Relaxed structures: PbGeCO6

Hydrostatic pressure was applied to PbGeCO6. The atoms and the lattice relaxed at each pressure.

PbGeCO6 (P2), unstable to distortion according to a learned potential, relaxed in PBE (GPAW):
{"group": "P2", "cell": {"a": 4.841, "b": 5.646, "c": 5.179, "beta": 114.28}, "sites": [["C", "1d", 0.5, 0.3384, 0.5], ["Ge", "1b", 0, 0.0086, 0.5], ["O", "2e", 0.121, 0.8407, 0.8133], ["O", "2e", 0.3061, 0.4736, 0.2724], ["O", "2e", 0.327, 0.2038, 0.6067], ["Pb", "1c", 0.5, 0.6167, 0]]}

PbGeCO6 (P2), at 2.5 GPa, relaxed in PBE (GPAW):
{"group": "P2", "cell": {"a": 4.753, "b": 5.605, "c": 5.111, "beta": 114.69}, "sites": [["C", "1d", 0.5, 0.3399, 0.5], ["Ge", "1b", 0, 0.0075, 0.5], ["O", "2e", 0.1215, 0.8412, 0.8181], ["O", "2e", 0.2961, 0.4759, 0.2724], ["O", "2e", 0.3327, 0.2049, 0.6165], ["Pb", "1c", 0.5, 0.6089, 0]]}

PbGeCO6 (P2), at 5 GPa, relaxed in PBE (GPAW):
{"group": "P2", "cell": {"a": 4.662, "b": 5.587, "c": 5.053, "beta": 115.1}, "sites": [["C", "1d", 0.5, 0.3411, 0.5], ["Ge", "1b", 0, 0.0063, 0.5], ["O", "2e", 0.1231, 0.8423, 0.8226], ["O", "2e", 0.2864, 0.4774, 0.2726], ["O", "2e", 0.3381, 0.206, 0.6252], ["Pb", "1c", 0.5, 0.6012, 0]]}

PbGeCO6 (P2), at 7.5 GPa, relaxed in PBE (GPAW):
{"group": "P2", "cell": {"a": 4.562, "b": 5.588, "c": 5.004, "beta": 115.4}, "sites": [["C", "1d", 0.5, 0.3422, 0.5], ["Ge", "1b", 0, 0.0051, 0.5], ["O", "2e", 0.1252, 0.8437, 0.8264], ["O", "2e", 0.2769, 0.4785, 0.2735], ["O", "2e", 0.3433, 0.2071, 0.6335], ["Pb", "1c", 0.5, 0.5943, 0]]}
